MgCdTi4O8 (F-43m)

This crystal was modelled from MgNiCr4O8 (I-4m2; itself made from NiCr2O4 by substitution) by replacing Cr by Ti, then replacing Ni by Cd.

Method
PBEsol: plane-wave DFT (VASP), gave the structure
MACE-MPA-0: machine-learned potential, relaxed for itself
rSCAN: meta-GGA DFT (VASP), at the PBEsol geometry

Computing times, on virtual CPUs of a shared server
Method | k-points | One run
PBEsol (VASP) | 7×7×7 | 1.9 min on 4 CPUs
rSCAN (VASP) | 7×7×7 | 6.5 min on 8 CPUs
MACE-MPA-0 | n/a | under 1 s on 1 CPU
One run is the wall time to compute the 14-atom cell from scratch, at fixed geometry with those k-points, plus any analysis of its bands, orbitals and charges, which differs between methods.

The density of states is a broadened average over interpolated bands, and can be 20% or more from the value at the Fermi level itself. PBEsol often misses the gap of magnetic compounds like this one. Bulk MgCdTi4O8 was computed with parallel spins. At its relaxed geometry under PBEsol, one antiparallel start ends within 15 meV per magnetic atom, so the true order is left open.

Properties
Formation energy (eV/atom): PBEsol gives −2.684
Spin moment per atom (μB): PBEsol gives 0.13, rSCAN gives 0.28
Volume per atom (Å³): PBEsol gives 11.25, MACE-MPA-0 gives 11.70
Bulk modulus (GPa): MACE-MPA-0 gives 157
Density of states within 0.4 eV of E_F (states/eV per atom): PBEsol gives 0.55, rSCAN gives 0.38

It has no band gap in PBEsol, and the states at the Fermi level are mainly Ti d.

Stability
At 0 K, MACE-MPA-0 finds no imaginary vibration at the zone centre.

Structure
The crystal is cubic (F-43m). Its primitive cell in extended XYZ format, in Å:
14
Lattice="-3.031 1.7499 4.9496 -3.031 -5.2498 0 6.062 0 0" pbc="T T T"
O -1.73 -0.999 3.006
O 0 -1.847 0.653
O 3.031 -1.75 0.881
O 1.431 -4.326 0.653
O -1.431 -4.326 0.653
O 1.73 -0.999 3.006
O 0 -3.5 2.99
O -3.031 -3.252 3.006
Mg 0 0 0
Ti -3.031 -1.75 4.391
Ti -1.467 -2.653 1.836
Ti 1.467 -2.653 1.836
Ti 3.031 0.056 1.836
Cd 0 0 3.712